TiCoAl4 (Amm2)

The starting structure is that of TiAl2 (Cmmm), with 1/2 of the Ti replaced by Co in one ordered arrangement.

How was it computed?
The geometry is from r2SCAN (our DFT code, 500 eV cutoff) under symmetry constraints. Single-point runs followed with the hybrid HSE06 (our DFT code) and the hybrid HSE12 (our DFT code). Values from the machine-learned potential MACE-MPA-0 follow a separate relaxation.

Computing times, on virtual CPUs of a shared Intel Xeon server
Method | k-points | One run
r2SCAN (our DFT code) | 9×10×10 | 96 s on 6 CPUs
r2SCAN (GPAW) | 9×10×10 | not given
r2SCAN (our DFT code, second run) | 9×10×10 | 6 min on 1 CPU
HSE06 (our DFT code) | 9×10×10 | 20 min on 6 CPUs
HSE12 (our DFT code) | 9×10×10 | 19 min on 6 CPUs
MACE-MPA-0 | n/a | 1.8 s on 1 CPU
One run is the wall time to compute the 6-atom cell from scratch, at fixed geometry with those k-points, plus any analysis of its bands, orbitals and charges, which differs between methods.

The properties listed below are for a state with no moment on Co. HSE06 tends to make a metal's bands too wide and its moments too large, so a GGA is often nearer to measurement. HSE12 tends to make a metal's bands too wide and its moments too large, so a GGA is often nearer to measurement. HSE12 is a refit of the screened hybrid HSE06, with more exact exchange. The density of states is a broadened average over interpolated bands, and can be 20% or more from the value at the Fermi level itself.

Where are the atoms?
{"space_group": "Amm2 (No. 38)", "abc_angstrom": [3.824, 3.925, 11.404], "angles": [90, 90, 90], "sites": [["Al", "2a", 0, 0, 0.5115], ["Al", "2b", 0.5, 0, 0.0107], ["Al", "2b", 0.5, 0, 0.3214], ["Al", "2b", 0.5, 0, 0.6721], ["Ti", "2a", 0, 0, 0.841], ["Co", "2a", 0, 0, 0.1433]]}

What is known of its stability?
At 0 K, MACE-MPA-0 finds no imaginary vibration in a supercell of 48 atoms.

What does the calculation predict?
Property | Method and value
Formation energy (eV/atom) | r2SCAN gives −0.335, MACE-MPA-0 gives −0.342
Volume per atom (Å³) | r2SCAN gives 14.26, MACE-MPA-0 gives 14.57
Bulk modulus (GPa) | MACE-MPA-0 gives 120
Density of states at E_F (states/eV per atom) | r2SCAN gives 0.56, HSE06 gives 0.41, HSE12 gives 0.37

It has no band gap in r2SCAN, and the states at the Fermi level are mainly Ti d and Co d. It has none in HSE06 or HSE12 either. The force field EAM disagrees on the bulk modulus, giving 84 GPa.